Relaxed structures: BaCuCrTe3

One point defect at a time was put into BaCuCrTe3: Te vacancy (next to 1 Cr and 3 Cu); Ba vacancy; Te interstitial. The perfect cell has 24 atoms. Its lattice was held, and the atoms relaxed.

A neutral Te vacancy (next to 1 Cr and 3 Cu) in BaCuCrTe3 (P21/m), 24-atom cell, spin-polarized, relaxed in r2SCAN:
23
Lattice="0 -8.5208 0 8.756 0 0.015 -2.6622 4.2604 9.2703" pbc="T T T"
Te 7.386 -7.459 1.207
Te 7.335 -3.164 1.325
Te 3.703 -7.416 1.37
Cr 5.574 -5.345 1.362
Te 3.737 -3.205 1.443
Cr 5.516 -1.014 1.413
Ba 1.09 -5.323 2.436
Ba 1.111 -1.061 2.52
Cu 6.872 -4.465 3.547
Cu 6.823 1.581 3.772
Te 5.43 -0.723 4.172
Te 0.222 -3.186 5.101
Te 0.586 1.094 5.14
Cu -1.054 -0.914 5.408
Cu -1.076 -5.456 5.534
Ba 5.288 -3.154 6.658
Ba 5.074 1.101 6.964
Cr 0.635 -3.179 7.892
Te 2.509 -1.098 7.864
Cr 0.712 1.075 7.925
Te 2.518 3.255 7.912
Te -1.166 -1.018 8.104
Te -1.173 3.187 8.145

A neutral Te vacancy (next to 1 Cr and 3 Cu) in BaCuCrTe3 (P21/m), 24-atom cell, spin-polarized, relaxed in PBEsol:
23
Lattice="0 -8.3795 0 8.4382 0 -0.0059 -2.5875 4.1897 9.1637" pbc="T T T"
Te 7.149 -7.345 1.147
Te 3.57 -7.289 1.32
Cr 5.394 -5.264 1.346
Te 7.097 -3.109 1.257
Te 3.617 -3.161 1.389
Cr 5.331 -1.005 1.363
Ba 1.056 -5.227 2.437
Ba 1.102 -1.042 2.525
Cu 6.599 -4.397 3.488
Cu 6.599 1.497 3.707
Te 5.166 -0.737 4.052
Te 0.204 -3.108 5.065
Te 0.657 1.09 5.108
Cu -1.038 -0.831 5.351
Cu -1.036 -5.382 5.503
Ba 5.078 -3.109 6.526
Ba 4.813 1.09 6.785
Cr 0.543 -3.125 7.794
Te 2.388 -1.094 7.813
Cr 0.651 1.061 7.829
Te 2.384 3.22 7.83
Te -1.187 -0.982 8.024
Te -1.191 3.122 8.087

A neutral Ba vacancy in BaCuCrTe3 (P21/m), 24-atom cell, spin-polarized, relaxed in r2SCAN:
23
Lattice="0 -8.5208 0 8.756 0 0.015 -2.6622 4.2604 9.2703" pbc="T T T"
Te 7.268 -7.438 1.283
Te 7.268 -3.213 1.283
Te 3.629 -7.431 1.366
Cr 5.442 -5.325 1.386
Te 3.629 -3.22 1.366
Cr 5.441 -1.065 1.355
Ba 1.038 -1.065 2.327
Cu 7.038 -3.19 3.94
Cu 7.038 1.06 3.94
Te 5.477 -5.325 4.182
Te 5.475 -1.065 4.182
Te 0.609 -3.208 5.088
Te 0.609 1.078 5.088
Cu -0.911 -5.325 5.256
Cu -0.928 -1.065 5.388
Ba 5.076 -3.192 6.957
Ba 5.076 1.062 6.957
Cr 0.635 -3.183 7.888
Te 2.447 -1.065 7.911
Cr 0.635 1.052 7.888
Te 2.448 3.195 7.903
Te -1.184 -1.065 8.043
Te -1.179 3.195 8.013

A neutral Ba vacancy in BaCuCrTe3 (P21/m), 24-atom cell, spin-polarized, relaxed in PBEsol:
23
Lattice="0 -8.3795 0 8.4382 0 -0.0059 -2.5875 4.1897 9.1637" pbc="T T T"
Te 7.052 -7.306 1.217
Te 7.052 -3.169 1.217
Te 3.511 -7.303 1.313
Te 3.511 -3.171 1.313
Cr 5.285 -1.047 1.342
Cr 5.281 -5.237 1.357
Ba 1.018 -1.047 2.363
Cu 6.787 -3.141 3.845
Cu 6.787 1.046 3.845
Te 5.213 -5.237 4.081
Te 5.226 -1.047 4.083
Te 0.644 -3.17 5.053
Te 0.644 1.076 5.053
Cu -0.916 -5.237 5.273
Cu -0.889 -1.047 5.365
Ba 4.841 -3.141 6.788
Ba 4.841 1.047 6.788
Cr 0.55 -3.128 7.784
Te 2.315 -1.047 7.837
Cr 0.55 1.033 7.784
Te 2.313 3.142 7.843
Te -1.209 -1.047 7.988
Te -1.2 3.142 7.96

A neutral Te interstitial in BaCuCrTe3 (P21/m), 24-atom cell, spin-polarized, relaxed in r2SCAN:
25
Lattice="0 -8.5208 0 8.756 0 0.015 -2.6622 4.2604 9.2703" pbc="T T T"
Te 3.74 -7.456 1.193
Te 7.348 -7.456 1.173
Te 7.362 -3.195 1.215
Cr 5.518 -5.311 1.358
Te 3.687 -3.195 1.435
Cr 5.518 -1.079 1.358
Ba 1.088 -5.356 2.367
Ba 1.088 -1.035 2.367
Cu 6.854 1.065 3.712
Cu 7.235 -3.195 3.859
Te 5.574 -5.241 4.165
Te 5.574 -1.15 4.165
Te 2.756 1.065 4.466
Te 0.886 -3.195 5.033
Te 0.165 1.065 5.339
Cu -0.907 -5.064 5.43
Cu -0.907 -1.326 5.43
Ba 4.967 -3.195 6.836
Ba 5.165 1.065 6.9
Cr 0.739 -3.195 7.799
Te 2.468 -0.996 7.915
Te 2.468 3.126 7.915
Cr 0.577 1.065 8.03
Te -1.196 -1.156 8.068
Te -1.196 3.286 8.068

A neutral Te interstitial in BaCuCrTe3 (P21/m), 24-atom cell, spin-polarized, relaxed in PBEsol:
25
Lattice="0 -8.3795 0 8.4382 0 -0.0059 -2.5875 4.1897 9.1637" pbc="T T T"
Te 7.104 -7.332 1.034
Te 7.113 -3.142 1.147
Te 3.592 -7.332 1.162
Cr 5.327 -5.227 1.329
Cr 5.327 -1.057 1.329
Te 3.545 -3.142 1.389
Ba 1.032 -5.282 2.385
Ba 1.032 -1.003 2.385
Cu 6.517 1.047 3.516
Cu 7.031 -3.142 3.752
Te 5.348 -5.127 4.079
Te 5.348 -1.157 4.079
Te 2.71 1.047 4.442
Te 1.004 -3.142 4.992
Te 0.086 1.047 5.254
Cu -0.856 -4.888 5.459
Cu -0.856 -1.397 5.459
Ba 4.68 -3.142 6.684
Ba 5.029 1.047 6.799
Cr 0.687 -3.142 7.685
Te 2.332 -0.943 7.83
Te 2.332 3.038 7.83
Cr 0.469 1.047 7.927
Te -1.208 -1.174 8.03
Te -1.208 3.269 8.03
